TiAg4Al (Cmmm)

This crystal was derived from TiCu4Al (Cmmm) by replacing Cu by Ag.

The geometry is from r2SCAN (VASP, 500 eV cutoff) under symmetry constraints. Single-point runs followed with RPA@r2SCAN (VASP). Values from PBEsol (GPAW) and the machine-learned potential PET-MAD-S 1.6 follow a separate relaxation.

Computing times, on virtual CPUs of a shared Intel Xeon server
Method | k-points | One run
r2SCAN (VASP) | 10×10×9 | not given
r2SCAN (GPAW) | 10×10×9 | 4.5 min on 8 CPUs
PBEsol (GPAW) | 10×10×9 | 2.2 min on 6 CPUs
OFR2 (VASP) | 10×10×9 | not given
LAK (VASP) | 10×10×9 | not given
RPA@r2SCAN (VASP) | n/a | not given
PET-MAD-S 1.6 | n/a | under 1 s on 1 CPU
One run is the wall time to compute the 6-atom cell from scratch, at fixed geometry with those k-points, plus any analysis of its bands, orbitals and charges, which differs between methods. The RPA's time for a cell covers about twenty starts of its program, on the primitive cell and several k-meshes, which count as one run.

The RPA's numerical error is about 5 meV per atom in a crystal with a clear gap and 15 in one without, or at times three times that, so it doesn't resolve smaller differences. The density of states is a broadened average over interpolated bands, and can be 20% or more from the value at the Fermi level itself.

{"space_group": "Cmmm (No. 65)", "abc_angstrom": [4.699, 8.986, 4.695], "angles": [90, 90, 90], "sites": [["Al", "2c", 0, 0.5, 0.5], ["Ti", "2a", 0, 0, 0], ["Ag", "4i", 0, 0.3373, 0], ["Ag", "4j", 0, 0.1639, 0.5]]}

Property | Method and value
Formation energy (eV/atom) | r2SCAN gives −0.021, PBEsol gives −0.089, RPA@r2SCAN gives −0.032, PET-MAD-S 1.6 gives 0.005
Volume per atom (Å³) | r2SCAN gives 16.52, PBEsol gives 16.13, PET-MAD-S 1.6 gives 16.59
Density of states within 0.4 eV of E_F (states/eV per atom) | r2SCAN gives 0.43, PBEsol gives 0.44

It has no band gap in r2SCAN, and the states at the Fermi level are mainly Ti d.

At 0 K, PET-MAD-S 1.6 finds it unstable, with imaginary vibration at the zone centre (down to 26i cm⁻¹).